Relaxed structures: PbSi3Ge4

The amount of Bi in PbSi3Ge4 was varied, by putting it in place of one Si atom (next to 2 Ge, 1 Pb and 1 Si) in cells of 32 and 16 atoms. In each cell the atoms and the lattice relaxed.

Bi substituting for Si (next to 2 Ge, 1 Pb and 1 Si) in PbSi3Ge4 (Pm), 8.33% Bi, relaxed in PBE (Quantum ESPRESSO):
32
Lattice="4.843 0 6.7856 -7.2344 8.2938 -0.0214 -7.2344 -8.2938 -0.0214" pbc="T T T"
Ge -7.379 -0.22 0.038
Si -3.414 2.073 0.009
Ge -7.379 4.367 0.038
Ge -3.727 -6.22 2.44
Ge -7.025 -4.073 2.381
Ge -3.727 -2.08 2.446
Ge 0.209 -0.074 2.403
Ge -3.775 2.073 2.449
Ge -3.727 6.227 2.446
Ge -7.121 -0.025 2.48
Ge -7.121 4.172 2.48
Pb -1.179 2.073 3.085
Ge -4.79 -4.155 3.413
Pb -8.469 -2.11 3.433
Ge -4.83 -0.029 3.4
Ge 2.445 0.008 3.435
Pb -8.46 2.073 3.407
Ge -4.83 4.176 3.4
Pb -1.234 -2.037 3.455
Si -4.914 -0.035 5.942
Si -4.914 4.182 5.942
Si -4.777 -4.127 5.951
Si 2.457 -0.02 5.972
Bi -1.18 2.073 6.006
Si -1.125 -6.22 6.07
Si -1.134 -2.091 6.081
Si -1.134 6.238 6.081
Ge -2.328 -4.146 6.703
Si -6.038 -2.1 6.734
Ge -9.563 -0.001 6.682
Si -6.03 2.073 6.727
Si 1.196 -2.047 6.756

Bi substituting for Si (next to 2 Ge, 1 Pb and 1 Si) in PbSi3Ge4 (Pm), 16.7% Bi, relaxed in PBE (Quantum ESPRESSO):
16
Lattice="0 -8.3361 0 7.2983 -4.1681 0.0045 -2.4287 4.1681 6.8079" pbc="T T T"
Si 3.783 -10.42 0.047
Ge 7.249 -12.422 0.061
Ge 7.249 -8.418 0.061
Ge 3.48 -6.252 2.478
Ge 0.19 -3.997 2.516
Ge 3.438 -2.084 2.503
Ge 0.19 -0.171 2.516
Pb 6.109 -10.42 2.788
Ge 2.451 -4.19 3.513
Ge 2.451 0.022 3.513
Pb 5.947 -6.252 3.586
Bi -1.137 2.084 5.764
Si 2.411 -4.177 6.06
Si 2.411 0.009 6.06
Si -1.178 -2.084 6.228
Si 1.209 -2.084 6.809
